Relaxed structures: Hg2ZnS2Se

In Hg2ZnS2Se, one S atom in 12 (site 4 of 4) was replaced by P, Sb or Te. All runs used one cell of 36 atoms, in which the atoms and the lattice relaxed.

Hg2ZnS2Se (Cm), relaxed in r2SCAN:
{"group": "Cm", "cell": {"a": 13.615, "b": 4.091, "c": 11.809, "beta": 115.49}, "sites": [["Hg", "2a", 0.0091, 0, 0.5147], ["Hg", "2a", 0.1594, 0.5, 0.3253], ["Hg", "2a", 0.3338, 0, 0.1476], ["Hg", "2a", 0.3362, 0, 0.6811], ["S", "2a", 0.0025, 0.5, 0.1031], ["S", "2a", 0.0085, 0.5, 0.6436], ["S", "2a", 0.1729, 0, 0.4636], ["S", "2a", 0.3285, 0.5, 0.811], ["Se", "2a", 0.1505, 0, 0.9407], ["Se", "2a", 0.3406, 0.5, 0.2927], ["Zn", "2a", 0.1645, 0.5, 0.8319], ["Zn", "2a", 0.4934, 0.5, 0.9948]]}

Hg2ZnS2Se (Cm), relaxed in PBEsol:
{"group": "Cm", "cell": {"a": 13.53, "b": 4.061, "c": 11.708, "beta": 115.54}, "sites": [["Hg", "2a", 0.0092, 0, 0.5151], ["Hg", "2a", 0.1596, 0.5, 0.3259], ["Hg", "2a", 0.3347, 0, 0.1482], ["Hg", "2a", 0.3359, 0, 0.6804], ["S", "2a", 0.0026, 0.5, 0.1037], ["S", "2a", 0.0078, 0.5, 0.6431], ["S", "2a", 0.1722, 0, 0.4632], ["S", "2a", 0.3286, 0.5, 0.8099], ["Se", "2a", 0.1509, 0, 0.9411], ["Se", "2a", 0.3403, 0.5, 0.2929], ["Zn", "2a", 0.1649, 0.5, 0.8316], ["Zn", "2a", 0.4933, 0.5, 0.9948]]}

P substituting for S (site 4 of 4) in Hg2ZnS2Se (Cm), 1 in 12, relaxed in r2SCAN:
36
Lattice="-6.8008 -6.1199 0.0659 -6.8008 6.1199 0.0659 5.0478 0 -10.7356" pbc="T T T"
Zn -1.659 -2.044 -10.607
Zn -8.484 0 -10.557
Zn -1.659 2.044 -10.607
Se 2.699 0 -10.072
Se -4.066 -2.052 -10.003
Se -4.066 2.052 -10.003
Zn -4.849 -4.082 -8.82
Zn -4.808 0 -8.819
Zn -4.849 4.082 -8.82
P -7.124 0 -8.669
S -0.377 -2.039 -8.64
S -0.377 2.039 -8.64
Hg -7.926 -1.844 -7.296
Hg -1.098 0 -7.266
Hg -7.926 1.844 -7.296
S -3.667 -4.046 -6.815
S -3.63 0 -6.81
S -3.667 4.046 -6.815
Hg 2.492 0 -5.562
Hg -4.392 -2.02 -5.449
Hg -4.392 2.02 -5.449
S -6.859 -2.05 -4.886
S 0.006 0 -4.937
S -6.859 2.05 -4.886
Hg -7.345 -4.077 -3.413
Hg -7.331 0 -3.42
Hg -7.345 4.077 -3.413
Se -3.173 -2.037 -3.09
Se -3.173 2.037 -3.09
Se -9.97 0 -3.027
Hg -3.808 0 -1.518
Hg -10.589 -2.033 -1.443
Hg -10.589 2.033 -1.443
S -6.315 -4.071 -1.067
S -6.315 4.071 -1.067
S -6.324 0 -1.047

P substituting for S (site 4 of 4) in Hg2ZnS2Se (Cm), 1 in 12, relaxed in PBEsol:
36
Lattice="-6.7548 -6.0815 0.0609 -6.7548 6.0815 0.0609 5.0068 0 -10.6219" pbc="T T T"
Zn -1.655 -2.033 -10.5
Zn -8.436 0 -10.452
Zn -1.655 2.033 -10.5
Se 2.668 0 -9.973
Se -4.05 -2.039 -9.906
Se -4.05 2.039 -9.906
Zn -4.828 -4.057 -8.732
Zn -4.789 0 -8.733
Zn -4.828 4.057 -8.732
P -7.091 0 -8.57
S -0.388 -2.028 -8.538
S -0.388 2.028 -8.538
Hg -7.87 -1.855 -7.214
Hg -1.101 0 -7.183
Hg -7.87 1.855 -7.214
S -3.638 -4.025 -6.745
S -3.608 0 -6.738
S -3.638 4.025 -6.745
Hg 2.471 0 -5.504
Hg -4.354 -2.013 -5.401
Hg -4.354 2.013 -5.401
S 0.009 0 -4.882
S -6.804 -2.035 -4.839
S -6.804 2.035 -4.839
Hg -7.297 -4.049 -3.39
Hg -7.287 0 -3.396
Hg -7.297 4.049 -3.39
Se -3.148 -2.025 -3.061
Se -3.148 2.025 -3.061
Se -9.899 0 -3.002
Hg -3.794 0 -1.515
Hg -10.528 -2.022 -1.442
Hg -10.528 2.022 -1.442
S -6.272 -4.047 -1.064
S -6.272 4.047 -1.064
S -6.282 0 -1.046

Sb substituting for S (site 4 of 4) in Hg2ZnS2Se (Cm), 1 in 12, relaxed in r2SCAN:
36
Lattice="-6.8845 -6.1159 0.07 -6.8845 6.1159 0.07 5.115 0 -10.8253" pbc="T T T"
Zn -1.646 -2.066 -10.713
Zn -1.646 2.066 -10.713
Se 2.688 0 -10.176
Se -4.058 -2.077 -10.126
Se -4.058 2.077 -10.126
Zn -4.907 -4.063 -8.901
Zn -4.57 0 -8.896
Zn -4.907 4.063 -8.901
Sb -7.151 0 -8.758
S -0.367 -2.071 -8.731
S -0.367 2.071 -8.731
Hg -0.995 0 -7.358
Hg -1.276 -4.187 -7.252
Hg -1.276 4.187 -7.252
S -3.804 -4.023 -6.847
S -3.549 0 -6.831
S -3.804 4.023 -6.847
Hg 2.505 0 -5.57
Hg -4.462 -1.963 -5.463
Hg -4.462 1.963 -5.463
S 0.005 0 -4.987
S -6.924 -2.032 -4.875
S -6.924 2.032 -4.875
Hg -7.472 -4.08 -3.463
Hg -7.472 4.08 -3.463
Hg -7.434 0 -3.376
Se -3.21 -2.045 -3.112
Se -10.079 0 -3.054
Se -3.21 2.045 -3.112
Hg -3.872 0 -1.565
Hg -10.723 -2.014 -1.456
Hg -10.723 2.014 -1.456
S -6.384 -4.067 -1.13
S -6.384 4.067 -1.13
S -6.384 0 -1.034
Zn -0.072 0 -0.124

Sb substituting for S (site 4 of 4) in Hg2ZnS2Se (Cm), 1 in 12, relaxed in PBEsol:
36
Lattice="-6.8335 -6.0742 0.0631 -6.8335 6.0742 0.0631 5.0675 0 -10.7156" pbc="T T T"
Zn -1.646 -2.052 -10.61
Zn -1.646 2.052 -10.61
Se 2.646 0 -10.076
Se -4.046 -2.064 -10.035
Se -4.046 2.064 -10.035
Zn -4.887 -4.034 -8.813
Zn -4.546 0 -8.813
Zn -4.887 4.034 -8.813
Sb -7.111 0 -8.683
S -0.385 -2.053 -8.63
S -0.385 2.053 -8.63
Hg -1.02 0 -7.27
Hg -1.252 -4.129 -7.181
Hg -1.252 4.129 -7.181
S -3.766 -4.001 -6.783
S -3.539 0 -6.754
S -3.766 4.001 -6.783
Hg 2.482 0 -5.518
Hg -4.42 -1.969 -5.413
Hg -4.42 1.969 -5.413
S 0.007 0 -4.933
S -6.869 -2.018 -4.839
S -6.869 2.018 -4.839
Hg -7.413 -4.049 -3.44
Hg -7.379 0 -3.367
Hg -7.413 4.049 -3.44
Se -3.182 -2.031 -3.082
Se -3.182 2.031 -3.082
Se -10 0 -3.037
Hg -3.856 0 -1.558
Hg -10.653 -1.998 -1.459
Hg -10.653 1.998 -1.459
S -6.337 -4.04 -1.128
S -6.337 4.04 -1.128
S -6.343 0 -1.038
Zn -0.082 0 -0.127

Te substituting for S (site 4 of 4) in Hg2ZnS2Se (Cm), 1 in 12, relaxed in r2SCAN:
36
Lattice="-6.8766 -6.17 0.0356 -6.8766 6.17 0.0356 5.0562 0 -10.7271" pbc="T T T"
Zn -1.721 -2.069 -10.653
Zn -1.721 2.069 -10.653
Se -4.131 -2.085 -10.079
Se 2.638 0 -10.107
Se -4.131 2.085 -10.079
Zn -4.937 -4.105 -8.879
Zn -4.638 0 -8.881
Zn -4.937 4.105 -8.879
S -0.407 -2.037 -8.691
S -0.407 2.037 -8.691
Te -7.255 0 -8.616
Hg -1.064 0 -7.254
Hg -1.281 -3.997 -7.198
Hg -1.281 3.997 -7.198
S -3.813 -4.073 -6.841
S -3.619 0 -6.816
S -3.813 4.073 -6.841
Hg -4.47 -2.005 -5.465
Hg 2.505 0 -5.525
Hg -4.47 2.005 -5.465
S -6.937 -2.061 -4.884
S 0.003 0 -4.933
S -6.937 2.061 -4.884
Hg -7.455 -4.116 -3.452
Hg -7.455 4.116 -3.452
Hg -7.457 0 -3.415
Se -3.214 -2.059 -3.12
Se -10.087 0 -3.078
Se -3.214 2.059 -3.12
Hg -3.875 0 -1.591
Hg -10.718 -2.052 -1.524
Hg -10.718 2.052 -1.524
S -6.378 -4.106 -1.121
S -6.39 0 -1.076
S -6.378 4.106 -1.121
Zn -0.06 0 -0.11

Te substituting for S (site 4 of 4) in Hg2ZnS2Se (Cm), 1 in 12, relaxed in PBEsol:
36
Lattice="-6.8307 -6.1242 0.0343 -6.8307 6.1242 0.0343 5.0209 0 -10.6359" pbc="T T T"
Zn -1.711 -2.055 -10.563
Zn -1.711 2.055 -10.563
Se -4.111 -2.071 -9.999
Se 2.61 0 -10.023
Se -4.111 2.071 -9.999
Zn -4.911 -4.073 -8.8
Zn -4.614 0 -8.805
Zn -4.911 4.073 -8.8
S -0.414 -2.022 -8.604
S -0.414 2.022 -8.604
Te -7.212 0 -8.547
Hg -1.082 0 -7.191
Hg -1.262 -3.965 -7.126
Hg -1.262 3.965 -7.126
S -3.776 -4.046 -6.78
S -3.776 4.046 -6.78
S -3.604 0 -6.747
Hg 2.476 0 -5.483
Hg -4.43 -2.004 -5.419
Hg -4.43 2.004 -5.419
S 0.002 0 -4.893
S -6.882 -2.047 -4.842
S -6.882 2.047 -4.842
Hg -7.402 -4.088 -3.429
Hg -7.404 0 -3.401
Hg -7.402 4.088 -3.429
Se -3.186 -2.043 -3.092
Se -10.014 0 -3.061
Se -3.186 2.043 -3.092
Hg -3.82 -4.092 -1.554
Hg -3.862 0 -1.58
Hg -3.82 4.092 -1.554
S -6.332 -4.076 -1.119
S -6.351 0 -1.074
S -6.332 4.076 -1.119
Zn -0.065 0 -0.114
